MgBAsO5 (P3121)

This crystal was built from CaBPO5 (P3121) by replacing P by As, then replacing Ca by Mg.

Structure relaxed by HSE06 in the program VASP. Relaxed separately: r2SCAN (VASP) and the machine-learned potential MACE-MPA-0.

Computing times, on virtual CPUs of a shared Intel Xeon server
Method | k-points | One run
HSE06 (VASP) | 2×2×2 | 6.7 min on 8 CPUs
r2SCAN (VASP) | 4×4×3 | 4.3 min on 4 CPUs
SCAN+rVV10 (VASP) | 4×4×3 | 8.2 min on 2 CPUs
HSE12s (VASP) | 2×2×2 | 2.7 min on 12 CPUs
MACE-MPA-0 | n/a | 1.2 s on 1 CPU
One run is the wall time to compute the 24-atom cell from scratch, at fixed geometry with those k-points, plus any analysis of its bands, orbitals and charges, which differs between methods. Semilocal runs correct the energies, forces and stresses of HSE06 (VASP) for a coarse k-mesh, and a single run's time leaves them out.

A machine-learned potential finds that this structure, once disturbed, distorts and gains at least 27 meV per atom. The HSE06 k-mesh is coarse, which can put its gap about 0.1 eV off.

data_MgBAsO5
_symmetry_space_group_name_H-M 'P3121'
_symmetry_Int_Tables_number 152
_cell_length_a 6.402
_cell_length_b 6.402
_cell_length_c 6.977
_cell_angle_alpha 90
_cell_angle_beta 90
_cell_angle_gamma 120
loop_
_atom_site_label
_atom_site_fract_x
_atom_site_fract_y
_atom_site_fract_z
B1 0.1021 0.1021 0
O1 0 0.9652 0.1667
O2 0.1582 0.6573 0.3322
O3 0.1685 0.3677 0.0288
As1 0 0.4519 0.1667
Mg1 0.4462 0 0.3333

Mg has 4 O at 2.04 to 2.15 Å; B has 4 O at 1.41 to 1.55 Å; As has 4 O at 1.66 to 1.72 Å.

Method | Band gap (eV) | Formation energy (eV/atom) | Volume per atom (Å³) | Harmonic-mean electron mass (m_e)
HSE06 | 4.66 | −2.023 | 10.32 | n/a
r2SCAN | 3.38 | −2.126 | 10.28 | 0.454
MACE-MPA-0 | n/a | −2.061 | 10.70 | n/a

In HSE06 the gap is direct; the valence edge is mainly O p; the conduction edge is mainly O s, O p and As s.

At 0 K, MACE-MPA-0 finds it unstable, with imaginary vibration at the zone centre (down to 124i cm⁻¹).